Relaxed structures: ZrTi5C6

Films of ZrTi5C6 with (010) faces were cut to different thicknesses. Each has the bulk's composition, and bare surfaces. Indices refer to the conventional cell of the ordered crystal (C2/m). On the cubic axes of the simpler crystal in which Ti and Zr aren't told apart, (010) is of the type {110}. The in-plane lattice was held at the bulk's, and all atoms relaxed.

The (010) surface of ZrTi5C6 (C2/m), 4.6 Å film, relaxed in r2SCAN:
12
Lattice="5.3899 -0.0011 0 -1.7971 5.0814 0 0 0 16.1661" pbc="T T F"
C 3.553 1.212 6.506
C 0.04 3.868 6.506
Ti 0 0 6.662
Ti 1.796 2.54 6.662
Ti 2.695 -0.001 8.083
C 0.935 1.244 8.083
Zr -0.899 2.541 8.083
C 2.657 3.837 8.083
Ti 0 0 9.504
Ti 1.796 2.54 9.504
C 3.553 1.212 9.66
C 0.04 3.868 9.66

The (010) surface of ZrTi5C6 (C2/m), 4.6 Å film, relaxed in PBEsol:
12
Lattice="5.3484 0 0 -1.7822 5.0388 0 0 0 16.1661" pbc="T T F"
C 3.523 1.199 6.514
C 0.043 3.84 6.514
Ti 0 0 6.669
Ti 1.783 2.519 6.669
Ti 2.674 0 8.083
C 0.93 1.233 8.083
Zr -0.891 2.519 8.083
C 2.636 3.806 8.083
Ti 0 0 9.497
Ti 1.783 2.519 9.497
C 3.523 1.199 9.652
C 0.043 3.84 9.652

The (010) surface of ZrTi5C6 (C2/m), 9.3 Å film, relaxed in r2SCAN:
24
Lattice="5.3899 -0.001 0 -1.7971 5.0813 0 0 0 20.7944" pbc="T T F"
C 3.549 1.209 6.518
C 0.043 3.872 6.518
Ti 0 0 6.678
Ti 1.796 2.54 6.679
Ti 2.695 -0.001 7.991
C 0.936 1.242 7.986
Zr -0.899 2.541 8.011
C 2.657 3.839 7.986
Ti 0 0 9.683
C 3.582 1.256 9.693
Ti 1.796 2.54 9.694
C 0.011 3.824 9.693
Ti 2.695 -0.001 11.101
C 0.909 1.283 11.101
Ti -0.899 2.541 11.112
C 2.684 3.797 11.101
Zr 0 0 12.783
C 3.555 1.298 12.808
Ti 1.796 2.54 12.804
C 0.037 3.782 12.808
Ti 2.695 -0.001 14.115
Ti -0.899 2.541 14.117
C 0.942 1.331 14.276
C 2.651 3.749 14.276

The (010) surface of ZrTi5C6 (C2/m), 9.3 Å film, relaxed in PBEsol:
24
Lattice="5.3484 0 0 -1.7822 5.0388 0 0 0 20.7944" pbc="T T F"
C 3.519 1.194 6.536
C 0.047 3.845 6.536
Ti 0 0 6.709
Ti 1.783 2.519 6.709
Ti 2.674 0 8.047
C 0.931 1.231 8.027
Zr -0.891 2.519 8.039
C 2.635 3.808 8.027
Ti 0 0 9.678
C 3.553 1.242 9.683
Ti 1.783 2.519 9.683
C 0.013 3.796 9.683
Ti 2.674 0 11.111
C 0.904 1.277 11.111
Ti -0.891 2.519 11.116
C 2.662 3.762 11.111
Ti 1.783 2.519 12.748
Zr 0 0 12.755
C 3.526 1.288 12.768
C 0.04 3.751 12.768
Ti 2.674 0 14.086
Ti -0.891 2.519 14.086
C 0.938 1.326 14.258
C 2.628 3.713 14.258

The (010) surface of ZrTi5C6 (C2/m), 13.9 Å film, relaxed in r2SCAN:
36
Lattice="5.3899 -0.001 0 -1.7971 5.0813 0 0 0 25.4228" pbc="T T F"
C 3.545 1.204 6.466
C 0.048 3.876 6.466
Ti 0 0 6.649
Ti 1.796 2.54 6.651
Ti 2.695 -0.001 8.02
C 0.935 1.242 7.974
Zr -0.899 2.541 8.014
C 2.658 3.838 7.974
C 3.579 1.246 9.633
C 0.014 3.834 9.633
Ti 0 0 9.654
Ti 1.796 2.54 9.658
Ti 2.695 -0.001 11.149
C 0.918 1.297 11.099
C 2.675 3.783 11.099
Ti -0.899 2.541 11.158
Zr 0 0 12.711
C 3.552 1.305 12.711
Ti 1.796 2.54 12.711
C 0.041 3.775 12.711
Ti 2.695 -0.001 14.274
C 0.918 1.297 14.323
Ti -0.899 2.541 14.265
C 2.675 3.783 14.323
Ti 0 0 15.769
C 3.579 1.246 15.789
Ti 1.796 2.54 15.765
C 0.014 3.834 15.789
Ti 2.695 -0.001 17.403
C 0.935 1.242 17.449
Zr -0.899 2.541 17.408
C 2.658 3.838 17.449
Ti 0 0 18.774
Ti 1.796 2.54 18.772
C 3.545 1.204 18.956
C 0.048 3.876 18.956

The (010) surface of ZrTi5C6 (C2/m), 13.9 Å film, relaxed in PBEsol:
36
Lattice="5.3484 0 0 -1.7822 5.0388 0 0 0 25.4228" pbc="T T F"
C 3.516 1.189 6.512
C 0.051 3.849 6.512
Ti 0 0 6.697
Ti 1.783 2.519 6.698
C 0.93 1.231 8.026
C 2.636 3.807 8.026
Ti 2.674 0 8.077
Zr -0.891 2.519 8.055
Ti 0 0 9.674
C 3.55 1.236 9.658
Ti 1.783 2.519 9.674
C 0.016 3.803 9.658
C 0.911 1.288 11.115
C 2.655 3.751 11.115
Ti 2.674 0 11.167
Ti -0.891 2.519 11.17
Zr 0 0 12.711
C 3.523 1.294 12.711
Ti 1.783 2.519 12.711
C 0.043 3.745 12.711
Ti 2.674 0 14.256
C 0.911 1.288 14.307
Ti -0.891 2.519 14.253
C 2.655 3.751 14.307
Ti 0 0 15.749
Ti 1.783 2.519 15.749
C 3.55 1.236 15.765
C 0.016 3.803 15.765
Ti 2.674 0 17.346
C 0.93 1.231 17.396
Zr -0.891 2.519 17.368
C 2.636 3.807 17.396
Ti 0 0 18.725
Ti 1.783 2.519 18.725
C 3.516 1.189 18.91
C 0.051 3.849 18.91
